YScHf2O7 (C2)

The starting structure is that of Y2Si2O7 (C2/m), with half of the Y replaced by Sc and Si replaced by Hf in one ordered arrangement.

Structure relaxed by PBEsol in the program Quantum ESPRESSO. Also run on that structure: r2SCAN (VASP) and RPBE (VASP). Relaxed separately: the machine-learned potential MACE-MPA-0+D3(BJ).

Computing times, on virtual CPUs of a shared server
Method | k-points | One run
PBEsol (Quantum ESPRESSO) | 5×5×5 | 2.9 min on 6 CPUs
RPBE (VASP) | 5×5×5 | not given
r2SCAN (VASP) | 5×5×5 | not given
MACE-MPA-0+D3(BJ) | n/a | under 1 s on 1 CPU
One run is the wall time to compute the 11-atom cell from scratch, at fixed geometry with those k-points, plus any analysis of its bands, orbitals and charges, which differs between methods.

data_YScHf2O7
_symmetry_space_group_name_H-M 'C2'
_symmetry_Int_Tables_number 5
_cell_length_a 6.733
_cell_length_b 9.107
_cell_length_c 5.461
_cell_angle_alpha 90
_cell_angle_beta 98.98
_cell_angle_gamma 90
loop_
_atom_site_label
_atom_site_fract_x
_atom_site_fract_y
_atom_site_fract_z
O1 0.2101 0.1814 0.2045
O2 0.2501 0.8253 0.1914
O3 0 0.9613 0.5
O4 0.0576 0.5059 0.2652
Sc1 0 0.3125 0
Y1 0 0.699 0
Hf1 0.2585 0.001 0.4011

Y has 6 O at 2.17 to 2.40 Å; Hf has 5 O at 1.94 to 2.25 Å; Sc has 6 O at 2.04 to 2.27 Å.

Property | Method and value
Band gap (eV) | PBEsol gives 4.48, r2SCAN gives 5.07, RPBE gives 4.84
Formation energy (eV/atom) | PBEsol gives −3.532, MACE-MPA-0+D3(BJ) gives −3.665
Volume per atom (Å³) | PBEsol gives 15.04, MACE-MPA-0+D3(BJ) gives 15.25
Bulk modulus (GPa) | MACE-MPA-0+D3(BJ) gives 99
Harmonic-mean electron mass (m_e) | RPBE gives 0.546

In PBEsol the gap is indirect; the valence edge is mainly O p.

At 0 K, MACE-MPA-0+D3(BJ) finds no imaginary vibration in a supercell of 22 atoms.